Computed properties of W2V2STe7 (P3m1)

W2V2STe7 was built from Mo2V2STe7 (P3m1; itself made from MoTe2 by substitution) by replacing Mo by W.

Structure relaxed by r2SCAN+D3(BJ) in the program VASP. Also run on that structure: v2-sregTM (VASP). Relaxed separately: rev-vdW-DF2 (VASP).

Computing times, on virtual CPUs of a shared AMD EPYC server
Method | k-points | One run
r2SCAN+D3(BJ) (VASP) | 11×11×1 | not given
r2SCAN+D3(BJ) (GPAW) | 11×11×1 | 6.1 min on 8 CPUs
rev-vdW-DF2 (VASP) | 11×11×1 | not given
v2-sregTM (VASP) | 11×11×1 | not given
PBEsol+DMFT (w2dynamics) | 12×12×1 | not given
One run is the wall time to compute the 12-atom cell from scratch, at fixed geometry with those k-points, plus any analysis of its bands, orbitals and charges, which differs between methods. DMFT's k-points and times are for primitive cells, which can have fewer atoms, and one run covers its bands and all the iterations of its loop.

r2SCAN+D3(BJ) tends to overstate a metal's moments. The formation energy's elemental references include the S8 molecule. v2-sregTM is a simplified and regularised form of Tao and Mo's meta-GGA. The density of states is a broadened average over interpolated bands, and can be 20% or more from the value at the Fermi level itself. The spins were started parallel, and another order may lie lower.

The crystal is trigonal (P3m1). Its primitive cell in POSCAR format:
W2V2STe7
1.0
0 3.0488 1.7602
0 -3.0488 1.7602
27.4327 0 0
S V W Te
1 2 2 7
Direct
0 0 0.185
0.6667 0.3333 0.1387
0.6667 0.3333 0.6228
0 0 0.3662
0 0 0.8792
0.6667 0.3333 0.3004
0 0 0.0717
0.6667 0.3333 0.4321
0.6667 0.3333 0.8133
0 0 0.5588
0 0 0.6867
0.6667 0.3333 0.945

Method | Formation energy (eV/atom) | Spin moment per atom (μB) | Volume per atom (Å³) | Density of states within 0.4 eV of E_F (states/eV per atom)
r2SCAN+D3(BJ) | −0.317 | 0.17 | 24.54 | 0.29
rev-vdW-DF2 | −0.256 | 0.13 | 24.24 | 0.48
v2-sregTM | n/a | 0.16 | n/a | 0.38

It has no band gap in r2SCAN+D3(BJ), and the states at the Fermi level are mainly V d and W d. The hybrid HSE06+D3(BJ) in the program VASP has no result, as it failed a test of convergence. Dynamical mean-field theory (PBEsol+DMFT in w2dynamics; U = 4.9 eV and J = 0.64 eV on V d; a static U of 3 eV on S p and 2 eV on Te p) describes the paramagnet at 600 K. Such results depend on U and J, and some true Mott insulators stay metals. The paramagnet is a metal whose quasiparticles are damped, so its mass enhancement is rough. It has a mass enhancement of 1.6 and unscreened d moments of up to 0.7 μB.